Relaxed structures: MgCd5S2Te4

Hydrostatic pressure was applied to MgCd5S2Te4. The atoms and the lattice relaxed at each pressure.

MgCd5S2Te4 (P3m1), relaxed in HSE06 (our DFT code):
{"group": "P3m1", "cell": {"a": 4.471, "c": 21.861}, "sites": [["Cd", "1b", "1/3", "2/3", 0.6654], ["Cd", "1b", "1/3", "2/3", 0.9907], ["Cd", "1c", "2/3", "1/3", 0.1698], ["Cd", "1c", "2/3", "1/3", 0.4865], ["Cd", "1c", "2/3", "1/3", 0.8442], ["Mg", "1b", "1/3", "2/3", 0.345], ["S", "1b", "1/3", "2/3", 0.4565], ["S", "1c", "2/3", "1/3", 0.9605], ["Te", "1b", "1/3", "2/3", 0.1208], ["Te", "1b", "1/3", "2/3", 0.7948], ["Te", "1c", "2/3", "1/3", 0.2992], ["Te", "1c", "2/3", "1/3", 0.6165]]}

MgCd5S2Te4 (P3m1), relaxed in r2SCAN+D3(BJ)-ATM (our DFT code):
{"group": "P3m1", "cell": {"a": 4.446, "c": 21.744}, "sites": [["Cd", "1b", "1/3", "2/3", 0.6656], ["Cd", "1b", "1/3", "2/3", 0.9903], ["Cd", "1c", "2/3", "1/3", 0.1699], ["Cd", "1c", "2/3", "1/3", 0.4862], ["Cd", "1c", "2/3", "1/3", 0.8445], ["Mg", "1b", "1/3", "2/3", 0.3451], ["S", "1b", "1/3", "2/3", 0.4568], ["S", "1c", "2/3", "1/3", 0.961], ["Te", "1b", "1/3", "2/3", 0.1204], ["Te", "1b", "1/3", "2/3", 0.7948], ["Te", "1c", "2/3", "1/3", 0.2993], ["Te", "1c", "2/3", "1/3", 0.6162]]}

MgCd5S2Te4 (P3m1), relaxed in TM (VASP):
{"group": "P3m1", "cell": {"a": 4.44, "c": 21.674}, "sites": [["Cd", "1b", "1/3", "2/3", 0.6655], ["Cd", "1b", "1/3", "2/3", 0.99], ["Cd", "1c", "2/3", "1/3", 0.17], ["Cd", "1c", "2/3", "1/3", 0.4858], ["Cd", "1c", "2/3", "1/3", 0.8446], ["Mg", "1b", "1/3", "2/3", 0.3453], ["S", "1b", "1/3", "2/3", 0.457], ["S", "1c", "2/3", "1/3", 0.9616], ["Te", "1b", "1/3", "2/3", 0.1203], ["Te", "1b", "1/3", "2/3", 0.7948], ["Te", "1c", "2/3", "1/3", 0.2994], ["Te", "1c", "2/3", "1/3", 0.6159]]}

MgCd5S2Te4 (P3m1), relaxed in HISS (our DFT code):
{"group": "P3m1", "cell": {"a": 4.447, "c": 21.765}, "sites": [["Cd", "1b", "1/3", "2/3", 0.6656], ["Cd", "1b", "1/3", "2/3", 0.9906], ["Cd", "1c", "2/3", "1/3", 0.1695], ["Cd", "1c", "2/3", "1/3", 0.4869], ["Cd", "1c", "2/3", "1/3", 0.8442], ["Mg", "1b", "1/3", "2/3", 0.3451], ["S", "1b", "1/3", "2/3", 0.4568], ["S", "1c", "2/3", "1/3", 0.9604], ["Te", "1b", "1/3", "2/3", 0.1205], ["Te", "1b", "1/3", "2/3", 0.7948], ["Te", "1c", "2/3", "1/3", 0.2987], ["Te", "1c", "2/3", "1/3", 0.6167]]}

MgCd5S2Te4 (P3m1), at 1.5 GPa, relaxed in HSE06 (our DFT code):
{"group": "P3m1", "cell": {"a": 4.421, "c": 21.652}, "sites": [["Cd", "1b", "1/3", "2/3", 0.6655], ["Cd", "1b", "1/3", "2/3", 0.9905], ["Cd", "1c", "2/3", "1/3", 0.1701], ["Cd", "1c", "2/3", "1/3", 0.4861], ["Cd", "1c", "2/3", "1/3", 0.8445], ["Mg", "1b", "1/3", "2/3", 0.3452], ["S", "1b", "1/3", "2/3", 0.4568], ["S", "1c", "2/3", "1/3", 0.961], ["Te", "1b", "1/3", "2/3", 0.1205], ["Te", "1b", "1/3", "2/3", 0.7946], ["Te", "1c", "2/3", "1/3", 0.2992], ["Te", "1c", "2/3", "1/3", 0.616]]}

MgCd5S2Te4 (P3m1), at 1.5 GPa, relaxed in PBEsol (our DFT code):
{"group": "P3m1", "cell": {"a": 4.378, "c": 21.445}, "sites": [["Cd", "1b", "1/3", "2/3", 0.6659], ["Cd", "1b", "1/3", "2/3", 0.9897], ["Cd", "1c", "2/3", "1/3", 0.1695], ["Cd", "1c", "2/3", "1/3", 0.4863], ["Cd", "1c", "2/3", "1/3", 0.8447], ["Mg", "1b", "1/3", "2/3", 0.3455], ["S", "1b", "1/3", "2/3", 0.4581], ["S", "1c", "2/3", "1/3", 0.9613], ["Te", "1b", "1/3", "2/3", 0.1197], ["Te", "1b", "1/3", "2/3", 0.7947], ["Te", "1c", "2/3", "1/3", 0.2983], ["Te", "1c", "2/3", "1/3", 0.6162]]}

MgCd5S2Te4 (P3m1), at 1.5 GPa, relaxed in r2SCAN (our DFT code):
{"group": "P3m1", "cell": {"a": 4.42, "c": 21.629}, "sites": [["Cd", "1b", "1/3", "2/3", 0.6656], ["Cd", "1b", "1/3", "2/3", 0.9902], ["Cd", "1c", "2/3", "1/3", 0.1701], ["Cd", "1c", "2/3", "1/3", 0.4859], ["Cd", "1c", "2/3", "1/3", 0.8447], ["Mg", "1b", "1/3", "2/3", 0.3452], ["S", "1b", "1/3", "2/3", 0.4569], ["S", "1c", "2/3", "1/3", 0.9613], ["Te", "1b", "1/3", "2/3", 0.1203], ["Te", "1b", "1/3", "2/3", 0.7947], ["Te", "1c", "2/3", "1/3", 0.2993], ["Te", "1c", "2/3", "1/3", 0.6159]]}

MgCd5S2Te4 (P3m1), at 1.5 GPa, relaxed in LDA (GPAW):
{"group": "P3m1", "cell": {"a": 4.317, "c": 21.172}, "sites": [["Cd", "1b", "1/3", "2/3", 0.6661], ["Cd", "1b", "1/3", "2/3", 0.9899], ["Cd", "1c", "2/3", "1/3", 0.1692], ["Cd", "1c", "2/3", "1/3", 0.4869], ["Cd", "1c", "2/3", "1/3", 0.8444], ["Mg", "1b", "1/3", "2/3", 0.3455], ["S", "1b", "1/3", "2/3", 0.4584], ["S", "1c", "2/3", "1/3", 0.9611], ["Te", "1b", "1/3", "2/3", 0.1196], ["Te", "1b", "1/3", "2/3", 0.7946], ["Te", "1c", "2/3", "1/3", 0.2977], ["Te", "1c", "2/3", "1/3", 0.6166]]}

MgCd5S2Te4 (P3m1), at 1.5 GPa, relaxed in r2SCAN+D3(BJ)-ATM (our DFT code):
{"group": "P3m1", "cell": {"a": 4.399, "c": 21.548}, "sites": [["Cd", "1b", "1/3", "2/3", 0.6656], ["Cd", "1b", "1/3", "2/3", 0.99], ["Cd", "1c", "2/3", "1/3", 0.1702], ["Cd", "1c", "2/3", "1/3", 0.4857], ["Cd", "1c", "2/3", "1/3", 0.8449], ["Mg", "1b", "1/3", "2/3", 0.3452], ["S", "1b", "1/3", "2/3", 0.457], ["S", "1c", "2/3", "1/3", 0.9614], ["Te", "1b", "1/3", "2/3", 0.1201], ["Te", "1b", "1/3", "2/3", 0.7947], ["Te", "1c", "2/3", "1/3", 0.2993], ["Te", "1c", "2/3", "1/3", 0.6157]]}

MgCd5S2Te4 (P3m1), at 1.5 GPa, relaxed in TM (VASP):
{"group": "P3m1", "cell": {"a": 4.392, "c": 21.475}, "sites": [["Cd", "1b", "1/3", "2/3", 0.6655], ["Cd", "1b", "1/3", "2/3", 0.9897], ["Cd", "1c", "2/3", "1/3", 0.1702], ["Cd", "1c", "2/3", "1/3", 0.4853], ["Cd", "1c", "2/3", "1/3", 0.845], ["Mg", "1b", "1/3", "2/3", 0.3454], ["S", "1b", "1/3", "2/3", 0.4573], ["S", "1c", "2/3", "1/3", 0.9621], ["Te", "1b", "1/3", "2/3", 0.1199], ["Te", "1b", "1/3", "2/3", 0.7946], ["Te", "1c", "2/3", "1/3", 0.2994], ["Te", "1c", "2/3", "1/3", 0.6155]]}

MgCd5S2Te4 (P3m1), at 1.5 GPa, relaxed in HISS (our DFT code):
{"group": "P3m1", "cell": {"a": 4.4, "c": 21.575}, "sites": [["Cd", "1b", "1/3", "2/3", 0.6657], ["Cd", "1b", "1/3", "2/3", 0.9904], ["Cd", "1c", "2/3", "1/3", 0.1698], ["Cd", "1c", "2/3", "1/3", 0.4865], ["Cd", "1c", "2/3", "1/3", 0.8445], ["Mg", "1b", "1/3", "2/3", 0.3453], ["S", "1b", "1/3", "2/3", 0.457], ["S", "1c", "2/3", "1/3", 0.9608], ["Te", "1b", "1/3", "2/3", 0.1203], ["Te", "1b", "1/3", "2/3", 0.7947], ["Te", "1c", "2/3", "1/3", 0.2988], ["Te", "1c", "2/3", "1/3", 0.6163]]}

MgCd5S2Te4 (P3m1), at 3 GPa, relaxed in HSE06 (our DFT code):
{"group": "P3m1", "cell": {"a": 4.377, "c": 21.471}, "sites": [["Cd", "1b", "1/3", "2/3", 0.6656], ["Cd", "1b", "1/3", "2/3", 0.9903], ["Cd", "1c", "2/3", "1/3", 0.1703], ["Cd", "1c", "2/3", "1/3", 0.4857], ["Cd", "1c", "2/3", "1/3", 0.8448], ["Mg", "1b", "1/3", "2/3", 0.3453], ["S", "1b", "1/3", "2/3", 0.457], ["S", "1c", "2/3", "1/3", 0.9614], ["Te", "1b", "1/3", "2/3", 0.1203], ["Te", "1b", "1/3", "2/3", 0.7945], ["Te", "1c", "2/3", "1/3", 0.2993], ["Te", "1c", "2/3", "1/3", 0.6156]]}

MgCd5S2Te4 (P3m1), at 3 GPa, relaxed in PBEsol (our DFT code):
{"group": "P3m1", "cell": {"a": 4.336, "c": 21.27}, "sites": [["Cd", "1b", "1/3", "2/3", 0.6659], ["Cd", "1b", "1/3", "2/3", 0.9895], ["Cd", "1c", "2/3", "1/3", 0.1698], ["Cd", "1c", "2/3", "1/3", 0.4858], ["Cd", "1c", "2/3", "1/3", 0.8451], ["Mg", "1b", "1/3", "2/3", 0.3457], ["S", "1b", "1/3", "2/3", 0.4583], ["S", "1c", "2/3", "1/3", 0.9617], ["Te", "1b", "1/3", "2/3", 0.1195], ["Te", "1b", "1/3", "2/3", 0.7946], ["Te", "1c", "2/3", "1/3", 0.2985], ["Te", "1c", "2/3", "1/3", 0.6157]]}

MgCd5S2Te4 (P3m1), at 3 GPa, relaxed in r2SCAN (our DFT code):
{"group": "P3m1", "cell": {"a": 4.376, "c": 21.451}, "sites": [["Cd", "1b", "1/3", "2/3", 0.6656], ["Cd", "1b", "1/3", "2/3", 0.9899], ["Cd", "1c", "2/3", "1/3", 0.1704], ["Cd", "1c", "2/3", "1/3", 0.4855], ["Cd", "1c", "2/3", "1/3", 0.845], ["Mg", "1b", "1/3", "2/3", 0.3453], ["S", "1b", "1/3", "2/3", 0.4571], ["S", "1c", "2/3", "1/3", 0.9617], ["Te", "1b", "1/3", "2/3", 0.12], ["Te", "1b", "1/3", "2/3", 0.7946], ["Te", "1c", "2/3", "1/3", 0.2994], ["Te", "1c", "2/3", "1/3", 0.6155]]}

MgCd5S2Te4 (P3m1), at 3 GPa, relaxed in LDA (GPAW):
{"group": "P3m1", "cell": {"a": 4.279, "c": 21.016}, "sites": [["Cd", "1b", "1/3", "2/3", 0.6661], ["Cd", "1b", "1/3", "2/3", 0.9897], ["Cd", "1c", "2/3", "1/3", 0.1695], ["Cd", "1c", "2/3", "1/3", 0.4865], ["Cd", "1c", "2/3", "1/3", 0.8447], ["Mg", "1b", "1/3", "2/3", 0.3456], ["S", "1b", "1/3", "2/3", 0.4586], ["S", "1c", "2/3", "1/3", 0.9615], ["Te", "1b", "1/3", "2/3", 0.1194], ["Te", "1b", "1/3", "2/3", 0.7945], ["Te", "1c", "2/3", "1/3", 0.2979], ["Te", "1c", "2/3", "1/3", 0.6161]]}

MgCd5S2Te4 (P3m1), at 3 GPa, relaxed in r2SCAN+D3(BJ)-ATM (our DFT code):
{"group": "P3m1", "cell": {"a": 4.357, "c": 21.375}, "sites": [["Cd", "1b", "1/3", "2/3", 0.6657], ["Cd", "1b", "1/3", "2/3", 0.9898], ["Cd", "1c", "2/3", "1/3", 0.1705], ["Cd", "1c", "2/3", "1/3", 0.4853], ["Cd", "1c", "2/3", "1/3", 0.8452], ["Mg", "1b", "1/3", "2/3", 0.3454], ["S", "1b", "1/3", "2/3", 0.4572], ["S", "1c", "2/3", "1/3", 0.9618], ["Te", "1b", "1/3", "2/3", 0.1199], ["Te", "1b", "1/3", "2/3", 0.7945], ["Te", "1c", "2/3", "1/3", 0.2994], ["Te", "1c", "2/3", "1/3", 0.6153]]}

MgCd5S2Te4 (P3m1), at 3 GPa, relaxed in TM (VASP):
{"group": "P3m1", "cell": {"a": 4.351, "c": 21.298}, "sites": [["Cd", "1b", "1/3", "2/3", 0.6656], ["Cd", "1b", "1/3", "2/3", 0.9893], ["Cd", "1c", "2/3", "1/3", 0.1705], ["Cd", "1c", "2/3", "1/3", 0.4848], ["Cd", "1c", "2/3", "1/3", 0.8454], ["Mg", "1b", "1/3", "2/3", 0.3456], ["S", "1b", "1/3", "2/3", 0.4576], ["S", "1c", "2/3", "1/3", 0.9626], ["Te", "1b", "1/3", "2/3", 0.1197], ["Te", "1b", "1/3", "2/3", 0.7945], ["Te", "1c", "2/3", "1/3", 0.2995], ["Te", "1c", "2/3", "1/3", 0.615]]}

MgCd5S2Te4 (P3m1), at 3 GPa, relaxed in HISS (our DFT code):
{"group": "P3m1", "cell": {"a": 4.359, "c": 21.408}, "sites": [["Cd", "1b", "1/3", "2/3", 0.6657], ["Cd", "1b", "1/3", "2/3", 0.9903], ["Cd", "1c", "2/3", "1/3", 0.1701], ["Cd", "1c", "2/3", "1/3", 0.4861], ["Cd", "1c", "2/3", "1/3", 0.8448], ["Mg", "1b", "1/3", "2/3", 0.3454], ["S", "1b", "1/3", "2/3", 0.4572], ["S", "1c", "2/3", "1/3", 0.9611], ["Te", "1b", "1/3", "2/3", 0.1201], ["Te", "1b", "1/3", "2/3", 0.7945], ["Te", "1c", "2/3", "1/3", 0.2989], ["Te", "1c", "2/3", "1/3", 0.6159]]}

MgCd5S2Te4 (P3m1), at 6 GPa, relaxed in HSE06 (our DFT code):
{"group": "P3m1", "cell": {"a": 4.302, "c": 21.169}, "sites": [["Cd", "1b", "1/3", "2/3", 0.6657], ["Cd", "1b", "1/3", "2/3", 0.9898], ["Cd", "1c", "2/3", "1/3", 0.1708], ["Cd", "1c", "2/3", "1/3", 0.4849], ["Cd", "1c", "2/3", "1/3", 0.8454], ["Mg", "1b", "1/3", "2/3", 0.3456], ["S", "1b", "1/3", "2/3", 0.4574], ["S", "1c", "2/3", "1/3", 0.9621], ["Te", "1b", "1/3", "2/3", 0.1198], ["Te", "1b", "1/3", "2/3", 0.7942], ["Te", "1c", "2/3", "1/3", 0.2994], ["Te", "1c", "2/3", "1/3", 0.6148]]}

MgCd5S2Te4 (P3m1), at 6 GPa, relaxed in PBEsol (our DFT code):
{"group": "P3m1", "cell": {"a": 4.264, "c": 20.971}, "sites": [["Cd", "1b", "1/3", "2/3", 0.6659], ["Cd", "1b", "1/3", "2/3", 0.9889], ["Cd", "1c", "2/3", "1/3", 0.1703], ["Cd", "1c", "2/3", "1/3", 0.4847], ["Cd", "1c", "2/3", "1/3", 0.8458], ["Mg", "1b", "1/3", "2/3", 0.3462], ["S", "1b", "1/3", "2/3", 0.4588], ["S", "1c", "2/3", "1/3", 0.9626], ["Te", "1b", "1/3", "2/3", 0.119], ["Te", "1b", "1/3", "2/3", 0.7943], ["Te", "1c", "2/3", "1/3", 0.2987], ["Te", "1c", "2/3", "1/3", 0.6148]]}

MgCd5S2Te4 (P3m1), at 6 GPa, relaxed in LDA (GPAW):
{"group": "P3m1", "cell": {"a": 4.214, "c": 20.749}, "sites": [["Cd", "1b", "1/3", "2/3", 0.6661], ["Cd", "1b", "1/3", "2/3", 0.9893], ["Cd", "1c", "2/3", "1/3", 0.17], ["Cd", "1c", "2/3", "1/3", 0.4855], ["Cd", "1c", "2/3", "1/3", 0.8453], ["Mg", "1b", "1/3", "2/3", 0.346], ["S", "1b", "1/3", "2/3", 0.459], ["S", "1c", "2/3", "1/3", 0.9622], ["Te", "1b", "1/3", "2/3", 0.119], ["Te", "1b", "1/3", "2/3", 0.7942], ["Te", "1c", "2/3", "1/3", 0.2981], ["Te", "1c", "2/3", "1/3", 0.6152]]}

MgCd5S2Te4 (P3m1), at 6 GPa, relaxed in r2SCAN+D3(BJ)-ATM (our DFT code):
{"group": "P3m1", "cell": {"a": 4.286, "c": 21.085}, "sites": [["Cd", "1b", "1/3", "2/3", 0.6658], ["Cd", "1b", "1/3", "2/3", 0.9894], ["Cd", "1c", "2/3", "1/3", 0.1709], ["Cd", "1c", "2/3", "1/3", 0.4845], ["Cd", "1c", "2/3", "1/3", 0.8458], ["Mg", "1b", "1/3", "2/3", 0.3457], ["S", "1b", "1/3", "2/3", 0.4576], ["S", "1c", "2/3", "1/3", 0.9626], ["Te", "1b", "1/3", "2/3", 0.1194], ["Te", "1b", "1/3", "2/3", 0.7943], ["Te", "1c", "2/3", "1/3", 0.2996], ["Te", "1c", "2/3", "1/3", 0.6145]]}

MgCd5S2Te4 (P3m1), at 6 GPa, relaxed in TM (VASP):
{"group": "P3m1", "cell": {"a": 4.28, "c": 20.998}, "sites": [["Cd", "1b", "1/3", "2/3", 0.6657], ["Cd", "1b", "1/3", "2/3", 0.9887], ["Cd", "1c", "2/3", "1/3", 0.1709], ["Cd", "1c", "2/3", "1/3", 0.4838], ["Cd", "1c", "2/3", "1/3", 0.8462], ["Mg", "1b", "1/3", "2/3", 0.3459], ["S", "1b", "1/3", "2/3", 0.458], ["S", "1c", "2/3", "1/3", 0.9635], ["Te", "1b", "1/3", "2/3", 0.1191], ["Te", "1b", "1/3", "2/3", 0.7944], ["Te", "1c", "2/3", "1/3", 0.2997], ["Te", "1c", "2/3", "1/3", 0.6141]]}

MgCd5S2Te4 (P3m1), at 6 GPa, relaxed in HISS (our DFT code):
{"group": "P3m1", "cell": {"a": 4.288, "c": 21.129}, "sites": [["Cd", "1b", "1/3", "2/3", 0.6659], ["Cd", "1b", "1/3", "2/3", 0.9899], ["Cd", "1c", "2/3", "1/3", 0.1706], ["Cd", "1c", "2/3", "1/3", 0.4854], ["Cd", "1c", "2/3", "1/3", 0.8453], ["Mg", "1b", "1/3", "2/3", 0.3457], ["S", "1b", "1/3", "2/3", 0.4575], ["S", "1c", "2/3", "1/3", 0.9618], ["Te", "1b", "1/3", "2/3", 0.1197], ["Te", "1b", "1/3", "2/3", 0.7942], ["Te", "1c", "2/3", "1/3", 0.299], ["Te", "1c", "2/3", "1/3", 0.6151]]}

MgCd5S2Te4 (P3m1), at 6 GPa, relaxed in optB88-vdW (CP2K):
{"group": "P3m1", "cell": {"a": 4.338, "c": 21.376}, "sites": [["Cd", "1b", "1/3", "2/3", 0.666], ["Cd", "1b", "1/3", "2/3", 0.9895], ["Cd", "1c", "2/3", "1/3", 0.171], ["Cd", "1c", "2/3", "1/3", 0.484], ["Cd", "1c", "2/3", "1/3", 0.8468], ["Mg", "1b", "1/3", "2/3", 0.3447], ["S", "1b", "1/3", "2/3", 0.4569], ["S", "1c", "2/3", "1/3", 0.9634], ["Te", "1b", "1/3", "2/3", 0.1194], ["Te", "1b", "1/3", "2/3", 0.7946], ["Te", "1c", "2/3", "1/3", 0.2995], ["Te", "1c", "2/3", "1/3", 0.6141]]}
